Relaxed structures: Co7Cu

The amount of Ga in Co7Cu was varied, by putting it in place of one Co atom (site 4 of 4) in cells of 32 and 8 atoms. In each cell the atoms and the lattice relaxed.

Co7Cu (R-3m), spin-polarized, relaxed in PBEsol:
{"group": "R-3m", "cell": {"a": 2.457, "c": 48.335}, "sites": [["Co", "3b", 0, 0, 0.5], ["Co", "6c", 0, 0, 0.1254], ["Co", "6c", 0, 0, 0.2496], ["Co", "6c", 0, 0, 0.3766], ["Cu", "3a", 0, 0, 0]]}

Ga substituting for Co (site 4 of 4) in Co7Cu (R-3m), 3.57% Ga, spin-polarized, relaxed in r2SCAN:
{"group": "R3m", "cell": {"a": 4.975, "c": 49.201}, "sites": [["Co", "3a", 0, 0, 0.1254], ["Co", "3a", 0, 0, 0.2491], ["Co", "3a", 0, 0, 0.377], ["Co", "3a", 0, 0, 0.4997], ["Co", "3a", 0, 0, 0.7506], ["Co", "3a", 0, 0, 0.8747], ["Co", "9b", 0.0002, 0.5001, 0.1253], ["Co", "9b", 0.0003, 0.5002, 0.4998], ["Co", "9b", 0.001, 0.5005, 0.8743], ["Co", "9b", 0.1668, 0.3336, 0.084], ["Co", "9b", 0.167, 0.334, 0.9569], ["Co", "9b", 0.167, 0.334, 0.7099], ["Co", "9b", 0.1683, 0.3366, 0.5819], ["Cu", "3a", 0, 0, 0.0001], ["Cu", "9b", 0.0031, 0.5015, 0.0007], ["Ga", "3a", 0, 0, 0.625]]}

Ga substituting for Co (site 4 of 4) in Co7Cu (R-3m), 3.57% Ga, spin-polarized, relaxed in PBEsol:
{"group": "R3m", "cell": {"a": 4.92, "c": 48.493}, "sites": [["Co", "3a", 0, 0, 0.2506], ["Co", "3a", 0, 0, 0.3747], ["Co", "3a", 0, 0, 0.6256], ["Co", "3a", 0, 0, 0.7493], ["Co", "3a", 0, 0, 0.8772], ["Co", "3a", 0, 0, 0.9999], ["Co", "9b", 0.0004, 0.5002, 0.3744], ["Co", "9b", 0.0013, 0.5006, 0.1233], ["Co", "9b", 0.1667, 0.3333, 0.5839], ["Co", "9b", 0.1668, 0.3336, 0.9588], ["Co", "9b", 0.1669, 0.3338, 0.3331], ["Co", "9b", 0.167, 0.3339, 0.2103], ["Co", "9b", 0.1701, 0.3402, 0.0818], ["Cu", "3a", 0, 0, 0.5001], ["Cu", "9b", 0.0025, 0.5013, 0.5007], ["Ga", "3a", 0, 0, 0.124]]}

Ga substituting for Co (site 4 of 4) in Co7Cu (R-3m), 14.3% Ga, spin-polarized, relaxed in r2SCAN:
8
Lattice="1.2685 2.1972 0 -1.2685 2.1972 0 0 -1.4648 16.3411" pbc="T T T"
Ga 0 1.465 2.101
Co 0 2.93 4.203
Co 0 0 6.173
Co 0 1.465 8.193
Co 0 2.93 10.197
Co 0 0 12.211
Co 0 1.465 14.185
Cu 0 2.93 16.271

Ga substituting for Co (site 4 of 4) in Co7Cu (R-3m), 14.3% Ga, spin-polarized, relaxed in PBEsol:
8
Lattice="1.2555 2.1745 0 -1.2555 2.1745 0 0 -1.4497 16.1169" pbc="T T T"
Ga 0 1.45 2.101
Co 0 2.899 4.159
Co 0 0 6.089
Co 0 1.45 8.082
Co 0 2.899 10.043
Co 0 0 12.04
Co 0 1.45 13.97
Cu 0 2.899 16.044
